Relaxed structures: Ag2HgGeS3Se

In Ag2HgGeS3Se, every Hg atom was replaced by Zn or Cd. Each began in the structure of Ag2HgGeS3Se, and the atoms and the lattice relaxed within its symmetry.

Ag2HgGeS3Se (Cm), relaxed in HSE12s (our DFT code):
{"group": "Cm", "cell": {"a": 8.088, "b": 7.984, "c": 7.191, "beta": 123.75}, "sites": [["Ag", "4b", 0.0025, 0.2335, 0.9992], ["Ge", "2a", 0.4843, 0.5, 0.4826], ["Hg", "2a", 0.4917, 0, 0.4901], ["S", "2a", 0.3749, 0.5, 0.7063], ["S", "4b", 0.3792, 0.2768, 0.259], ["Se", "2a", 0.3349, 0, 0.7295]]}

Ag2HgGeS3Se (Cm), relaxed in LDA (CP2K):
{"group": "Cm", "cell": {"a": 8.022, "b": 7.87, "c": 6.952, "beta": 124.83}, "sites": [["Ag", "4b", 0.0088, 0.228, 0.002], ["Ge", "2a", 0.4839, 0.5, 0.484], ["Hg", "2a", 0.4813, 0, 0.4867], ["S", "2a", 0.3708, 0.5, 0.71], ["S", "4b", 0.3765, 0.2748, 0.2465], ["Se", "2a", 0.3425, 0, 0.7472]]}

Ag2ZnGeS3Se (Cm), relaxed in HSE06 (our DFT code):
{"group": "Cm", "cell": {"a": 7.746, "b": 7.621, "c": 7.225, "beta": 122.27}, "sites": [["Ag", "4b", 0.4978, 0.2684, 0.9992], ["Ge", "2a", 0.4879, 0.5, 0.4867], ["S", "2a", 0.3569, 0.5, 0.6975], ["S", "4b", 0.383, 0.2621, 0.2701], ["Se", "2a", 0.3482, 0, 0.7183], ["Zn", "2a", 0.4948, 0, 0.4838]]}

Ag2ZnGeS3Se (Cm), relaxed in PBEsol (our DFT code):
{"group": "Cm", "cell": {"a": 7.689, "b": 7.536, "c": 7.088, "beta": 122.71}, "sites": [["Ag", "4b", 0.4996, 0.274, 0.0011], ["Ge", "2a", 0.4888, 0.5, 0.487], ["S", "2a", 0.3543, 0.5, 0.7008], ["S", "4b", 0.3796, 0.2584, 0.2624], ["Se", "2a", 0.3556, 0, 0.7273], ["Zn", "2a", 0.4922, 0, 0.4828]]}

Ag2ZnGeS3Se (Cm), relaxed in HSE12s (our DFT code):
{"group": "Cm", "cell": {"a": 7.735, "b": 7.616, "c": 7.238, "beta": 122.14}, "sites": [["Ag", "4b", 0.4977, 0.2671, 0.9989], ["Ge", "2a", 0.4875, 0.5, 0.4867], ["S", "2a", 0.3572, 0.5, 0.6968], ["S", "4b", 0.3837, 0.2629, 0.2717], ["Se", "2a", 0.3465, 0, 0.7166], ["Zn", "2a", 0.4951, 0, 0.4839]]}

Ag2CdGeS3Se (Cm), relaxed in HSE12s (our DFT code):
{"group": "Cm", "cell": {"a": 8.083, "b": 7.978, "c": 7.182, "beta": 123.8}, "sites": [["Ag", "4b", 0.0007, 0.2348, 0.9995], ["Cd", "2a", 0.4933, 0, 0.4851], ["Ge", "2a", 0.486, 0.5, 0.4852], ["S", "2a", 0.3747, 0.5, 0.7072], ["S", "4b", 0.3786, 0.2766, 0.2607], ["Se", "2a", 0.3364, 0, 0.7273]]}

Ag2CdGeS3Se (Cm), relaxed in LDA (CP2K):
{"group": "Cm", "cell": {"a": 7.985, "b": 7.861, "c": 6.953, "beta": 124.6}, "sites": [["Ag", "4b", 0.0058, 0.2298, 0.0016], ["Cd", "2a", 0.4861, 0, 0.4848], ["Ge", "2a", 0.4853, 0.5, 0.4849], ["S", "2a", 0.3724, 0.5, 0.7121], ["S", "4b", 0.3752, 0.2746, 0.2486], ["Se", "2a", 0.3434, 0, 0.7428]]}
